Relaxed structures: KLa2FeO6

In KLa2FeO6, every La atom was replaced by Sc, Y, Ce or Lu. Each began in the structure of KLa2FeO6, and the atoms and the lattice relaxed within its symmetry.

KLa2FeO6 (R-3), spin-polarized, relaxed in PBEsol:
{"group": "R-3", "cell": {"a": 6.017, "c": 13.332}, "sites": [["Fe", "3b", 0, 0, 0.5], ["K", "3a", 0, 0, 0], ["La", "6c", 0, 0, 0.2684], ["O", "18f", 0.013, 0.256, 0.5813]]}

KSc2FeO6 (R-3), spin-polarized, relaxed in r2SCAN:
{"group": "R-3", "cell": {"a": 5.645, "c": 13.929}, "sites": [["Fe", "3b", 0, 0, 0.5], ["K", "3a", 0, 0, 0], ["O", "18f", 0.0463, 0.5966, 0.0858], ["Sc", "6c", 0, 0, 0.3015]]}

KY2FeO6 (R-3), spin-polarized, relaxed in r2SCAN:
{"group": "R-3", "cell": {"a": 5.905, "c": 13.797}, "sites": [["Fe", "3b", 0, 0, 0.5], ["K", "3a", 0, 0, 0], ["O", "18f", 0.028, 0.7631, 0.4194], ["Y", "6c", 0, 0, 0.2879]]}

KCe2FeO6 (R-3), spin-polarized, relaxed in r2SCAN:
{"group": "R-3", "cell": {"a": 6.038, "c": 14.634}, "sites": [["Ce", "6c", 0, 0, 0.2934], ["Fe", "3b", 0, 0, 0.5], ["K", "3a", 0, 0, 0], ["O", "18f", 0.0387, 0.7583, 0.4137]]}

KSc2FeO6 (R-3), held on the lattice of KLa2FeO6, spin-polarized, relaxed in PBEsol:
{"group": "R-3", "cell": {"a": 6.017, "c": 13.332}, "sites": [["Fe", "3b", 0, 0, 0.5], ["K", "3a", 0, 0, 0], ["O", "18f", 0.0562, 0.5949, 0.0833], ["Sc", "6c", 0, 0, 0.3018]]}

KSc2FeO6 (R-3), held on the lattice of KLa2FeO6, spin-polarized, relaxed in r2SCAN:
{"group": "R-3", "cell": {"a": 6.035, "c": 13.43}, "sites": [["Fe", "3b", 0, 0, 0.5], ["K", "3a", 0, 0, 0], ["O", "18f", 0.0572, 0.5957, 0.0833], ["Sc", "6c", 0, 0, 0.3014]]}
